Relaxed structures: RuSn2

In RuSn2, a fraction x of the Sn atoms was replaced by Pb. Every composition used one cell of 6 atoms with 4 of these sites, and the atoms and the lattice relaxed.

RuSn2 (I4/mcm), relaxed in LDA+SOC (VASP):
{"group": "I4/mcm", "cell": {"a": 6.314, "c": 5.686}, "sites": [["Ru", "4a", 0, 0, 0.25], ["Sn", "8h", 0.163, 0.337, 0.5]]}

RuSn2 (I4/mcm), relaxed in r2SCAN+rVV10 (our DFT code):
{"group": "I4/mcm", "cell": {"a": 6.353, "c": 5.75}, "sites": [["Ru", "4a", 0, 0, 0.25], ["Sn", "8h", 0.1631, 0.3369, 0.5]]}

RuSn2 (I4/mcm), relaxed in OFR2 (VASP):
{"group": "I4/mcm", "cell": {"a": 6.356, "c": 5.736}, "sites": [["Ru", "4a", 0, 0, 0.25], ["Sn", "8h", 0.1627, 0.3373, 0.5]]}

RuSn2 (I4/mcm), relaxed in HISS (our DFT code):
{"group": "I4/mcm", "cell": {"a": 6.29, "c": 5.755}, "sites": [["Ru", "4a", 0, 0, 0.25], ["Sn", "8h", 0.1648, 0.3352, 0.5]]}

RuSn2 (I4/mcm), relaxed in BLYP (SIESTA):
{"group": "I4/mcm", "cell": {"a": 6.62, "c": 5.987}, "sites": [["Ru", "4a", 0, 0, 0.25], ["Sn", "8h", 0.1633, 0.3367, 0.5]]}

Ru2Sn3Pb (Fmm2), relaxed in PBEsol (our DFT code):
{"group": "Fmm2", "cell": {"a": 5.749, "b": 9.143, "c": 9.011}, "sites": [["Pb", "4a", 0, 0, 0.1587], ["Ru", "8b", 0.25, 0.25, 0.254], ["Sn", "4a", 0, 0, 0.8304], ["Sn", "8c", 0, 0.1631, 0.5014]]}

Ru2Sn3Pb (Fmm2), relaxed in r2SCAN+rVV10 (our DFT code):
{"group": "Fmm2", "cell": {"a": 5.795, "b": 9.14, "c": 9.001}, "sites": [["Pb", "4a", 0, 0, 0.1587], ["Ru", "8b", 0.25, 0.25, 0.2543], ["Sn", "4a", 0, 0, 0.8298], ["Sn", "8c", 0, 0.1632, 0.5015]]}

Ru2Sn3Pb (Fmm2), relaxed in OFR2 (VASP):
{"group": "Fmm2", "cell": {"a": 5.775, "b": 9.142, "c": 9.005}, "sites": [["Pb", "4a", 0, 0, 0.1585], ["Ru", "8b", 0.25, 0.25, 0.2541], ["Sn", "4a", 0, 0, 0.8303], ["Sn", "8c", 0, 0.1627, 0.5015]]}

Ru2Sn3Pb (Fmm2), relaxed in HSE06 (our DFT code):
{"group": "Fmm2", "cell": {"a": 5.808, "b": 9.104, "c": 8.974}, "sites": [["Pb", "4a", 0, 0, 0.1603], ["Ru", "8b", 0.25, 0.25, 0.254], ["Sn", "4a", 0, 0, 0.8289], ["Sn", "8c", 0, 0.1647, 0.5013]]}

Ru2Sn3Pb (Fmm2), relaxed in BLYP (SIESTA):
{"group": "Fmm2", "cell": {"a": 6.046, "b": 9.571, "c": 9.365}, "sites": [["Pb", "4a", 0, 0, 0.1581], ["Ru", "8b", 0.25, 0.25, 0.2554], ["Sn", "4a", 0, 0, 0.827], ["Sn", "8c", 0, 0.1644, 0.5021]]}

RuSnPb (Ima2), relaxed in LDA+SOC (VASP):
{"group": "Ima2", "cell": {"a": 5.771, "b": 6.429, "c": 6.414}, "sites": [["Pb", "4b", 0.25, 0.1591, 0.9106], ["Ru", "4a", 0, 0, 0.2571], ["Sn", "4b", 0.25, 0.6705, 0.0823]]}

RuSnPb (Ima2), relaxed in r2SCAN+rVV10 (our DFT code):
{"group": "Ima2", "cell": {"a": 5.837, "b": 6.485, "c": 6.464}, "sites": [["Pb", "4b", 0.25, 0.1581, 0.91], ["Ru", "4a", 0, 0, 0.2581], ["Sn", "4b", 0.25, 0.6717, 0.082]]}

RuSnPb (Ima2), relaxed in OFR2 (VASP):
{"group": "Ima2", "cell": {"a": 5.815, "b": 6.488, "c": 6.467}, "sites": [["Pb", "4b", 0.25, 0.1579, 0.9098], ["Ru", "4a", 0, 0, 0.2578], ["Sn", "4b", 0.25, 0.6713, 0.0824]]}

RuSnPb (Ima2), relaxed in HSE06 (our DFT code):
{"group": "Ima2", "cell": {"a": 5.849, "b": 6.463, "c": 6.443}, "sites": [["Pb", "4b", 0.25, 0.1601, 0.9117], ["Ru", "4a", 0, 0, 0.2578], ["Sn", "4b", 0.25, 0.6726, 0.0805]]}

RuSnPb (Ima2), relaxed in HISS (our DFT code):
{"group": "Ima2", "cell": {"a": 5.835, "b": 6.421, "c": 6.402}, "sites": [["Pb", "4b", 0.25, 0.1605, 0.9121], ["Ru", "4a", 0, 0, 0.2578], ["Sn", "4b", 0.25, 0.673, 0.0801]]}

RuSnPb (Ima2), relaxed in BLYP (SIESTA):
{"group": "Ima2", "cell": {"a": 6.086, "b": 6.795, "c": 6.761}, "sites": [["Pb", "4b", 0.25, 0.1573, 0.9097], ["Ru", "4a", 0, 0, 0.2609], ["Sn", "4b", 0.25, 0.6758, 0.0794]]}

Ru2SnPb3 (Fmm2), relaxed in PBEsol (our DFT code):
{"group": "Fmm2", "cell": {"a": 5.818, "b": 9.185, "c": 9.33}, "sites": [["Pb", "4a", 0, 0, 0.8401], ["Pb", "8c", 0, 0.1651, 0.4988], ["Ru", "8b", 0.25, 0.25, 0.2464], ["Sn", "4a", 0, 0, 0.1697]]}

Ru2SnPb3 (Fmm2), relaxed in r2SCAN+rVV10 (our DFT code):
{"group": "Fmm2", "cell": {"a": 5.875, "b": 9.168, "c": 9.322}, "sites": [["Pb", "4a", 0, 0, 0.8399], ["Pb", "8c", 0, 0.1656, 0.4988], ["Ru", "8b", 0.25, 0.25, 0.2463], ["Sn", "4a", 0, 0, 0.1699]]}

Ru2SnPb3 (Fmm2), relaxed in OFR2 (VASP):
{"group": "Fmm2", "cell": {"a": 5.849, "b": 9.178, "c": 9.327}, "sites": [["Pb", "4a", 0, 0, 0.8403], ["Pb", "8c", 0, 0.1652, 0.4988], ["Ru", "8b", 0.25, 0.25, 0.2464], ["Sn", "4a", 0, 0, 0.1695]]}

Ru2SnPb3 (Fmm2), relaxed in HSE06 (our DFT code):
{"group": "Fmm2", "cell": {"a": 5.889, "b": 9.139, "c": 9.295}, "sites": [["Pb", "4a", 0, 0, 0.8376], ["Pb", "8c", 0, 0.1674, 0.4989], ["Ru", "8b", 0.25, 0.25, 0.2464], ["Sn", "4a", 0, 0, 0.1718]]}

Ru2SnPb3 (Fmm2), relaxed in BLYP (SIESTA):
{"group": "Fmm2", "cell": {"a": 6.118, "b": 9.576, "c": 9.844}, "sites": [["Pb", "4a", 0, 0, 0.8397], ["Pb", "8c", 0, 0.1667, 0.4985], ["Ru", "8b", 0.25, 0.25, 0.2446], ["Sn", "4a", 0, 0, 0.1742]]}

RuPb2 (I4/mcm), relaxed in PBEsol (our DFT code):
{"group": "I4/mcm", "cell": {"a": 6.613, "c": 5.842}, "sites": [["Pb", "8h", 0.1654, 0.3346, 0.5], ["Ru", "4a", 0, 0, 0.25]]}

RuPb2 (I4/mcm), relaxed in r2SCAN+rVV10 (our DFT code):
{"group": "I4/mcm", "cell": {"a": 6.601, "c": 5.904}, "sites": [["Pb", "8h", 0.1657, 0.3343, 0.5], ["Ru", "4a", 0, 0, 0.25]]}

RuPb2 (I4/mcm), relaxed in OFR2 (VASP):
{"group": "I4/mcm", "cell": {"a": 6.605, "c": 5.881}, "sites": [["Pb", "8h", 0.1654, 0.3346, 0.5], ["Ru", "4a", 0, 0, 0.25]]}

RuPb2 (I4/mcm), relaxed in HSE06 (our DFT code):
{"group": "I4/mcm", "cell": {"a": 6.577, "c": 5.933}, "sites": [["Pb", "8h", 0.1684, 0.3316, 0.5], ["Ru", "4a", 0, 0, 0.25]]}

RuPb2 (I4/mcm), relaxed in HISS (our DFT code):
{"group": "I4/mcm", "cell": {"a": 6.535, "c": 5.927}, "sites": [["Pb", "8h", 0.1693, 0.3307, 0.5], ["Ru", "4a", 0, 0, 0.25]]}

RuPb2 (I4/mcm), relaxed in BLYP (SIESTA):
{"group": "I4/mcm", "cell": {"a": 6.95, "c": 6.138}, "sites": [["Pb", "8h", 0.167, 0.333, 0.5], ["Ru", "4a", 0, 0, 0.25]]}
